Relaxed structures: WMoTe4

One point defect at a time was put into WMoTe4: Te vacancy (next to 3 W); W interstitial. The perfect cell has 24 atoms. Its lattice was held, and the atoms relaxed.

A neutral Te vacancy (next to 3 W) in WMoTe4 (P-6m2), 24-atom cell, relaxed in rVV10:
{"group": "P3m1", "cell": {"a": 7.195, "c": 14.242}, "sites": [["Mo", "1a", 0, 0, 0.5011], ["Mo", "3d", 0.0003, 0.5002, 0.5023], ["Te", "1a", 0, 0, 0.1434], ["Te", "1b", "1/3", "2/3", 0.3736], ["Te", "1b", "1/3", "2/3", 0.6305], ["Te", "3d", 0.3319, 0.1659, 0.6301], ["Te", "3d", 0.3348, 0.1674, 0.3739], ["Te", "3d", 0.5007, 0.0014, 0.8716], ["Te", "3d", 0.5044, 0.0088, 0.12], ["W", "1b", "1/3", "2/3", 0.9972], ["W", "3d", 0.2889, 0.1445, 0.9979]]}

A neutral W interstitial in WMoTe4 (P-6m2), 24-atom cell, relaxed in rVV10:
25
Lattice="7.1954 0 0 -3.5977 6.2314 0 0 0 14.2418" pbc="T T T"
W 0 0.035 0
W 3.598 0.064 0
W -1.799 3.178 0
W 1.799 3.179 0
Te 0 2.116 1.814
Te 3.598 2.141 1.825
Te -1.789 5.253 1.831
Te 1.789 5.254 1.831
Te -1.702 3.184 5.081
Te 1.705 3.194 5.082
Te 3.6 6.032 5.274
Te 3.591 0.275 5.408
Mo 1.394 1.367 7.121
W 5.81 1.371 7.121
Mo 3.593 2.757 7.121
Mo -1.619 5 7.121
Mo 1.617 5.006 7.121
Te 3.591 0.275 8.834
Te 3.6 6.032 8.968
Te -1.702 3.184 9.161
Te 1.705 3.194 9.16
Te 0 2.116 12.428
Te 3.598 2.141 12.417
Te -1.789 5.253 12.411
Te 1.789 5.254 12.411
